Monoclinic Hf2ZrTiN4 from first principles

The starting structure is that of HfN (Fm-3m), with 1/4 of the Hf replaced by Ti and 1/4 of the Hf replaced by Zr in one ordered arrangement.

How was it computed?
LDA: plane-wave DFT (VASP), gave the structure
PET-MAD-S 1.6: machine-learned potential, relaxed for itself

Computing times, on virtual CPUs of a shared server
Method | k-points | One run
LDA (VASP) | 11×11×7 | 2.9 min on 6 CPUs
rSCAN (VASP) | 11×11×7 | 6.8 min on 12 CPUs
PET-MAD-S 1.6 | n/a | under 1 s on 1 CPU
One run is the wall time to compute the 8-atom cell from scratch, at fixed geometry with those k-points, plus any analysis of its bands, orbitals and charges, which differs between methods.

The density of states is a broadened average over interpolated bands, and can be 20% or more from the value at the Fermi level itself.

Where are the atoms?
{"space_group": "Cm (No. 8)", "abc_angstrom": [10.353, 3.127, 5.421], "angles": [90, 99.97, 90], "sites": [["N", "2a", 0.8794, 0, 0.6289], ["N", "2a", 0.3788, 0, 0.124], ["N", "2a", 0.6232, 0, 0.8664], ["N", "2a", 0.1187, 0, 0.3813], ["Ti", "2a", 0.4983, 0, 0.498], ["Zr", "2a", 0.7524, 0, 0.2556], ["Hf", "2a", 0.0011, 0, 0.0014], ["Hf", "2a", 0.2483, 0, 0.7445]]}

What does the calculation predict?
Property | Method and value
Formation energy (eV/atom) | LDA gives −2.179, PET-MAD-S 1.6 gives −1.938
Volume per atom (Å³) | LDA gives 10.80, PET-MAD-S 1.6 gives 11.29
Bulk modulus (GPa) | PET-MAD-S 1.6 gives 222
Density of states at E_F (states/eV per atom) | LDA gives 0.36

It has no band gap in LDA, and the states at the Fermi level are mainly Ti d and Hf d.

What is known of its stability?
At 0 K, PET-MAD-S 1.6 finds no imaginary vibration in a supercell of 64 atoms.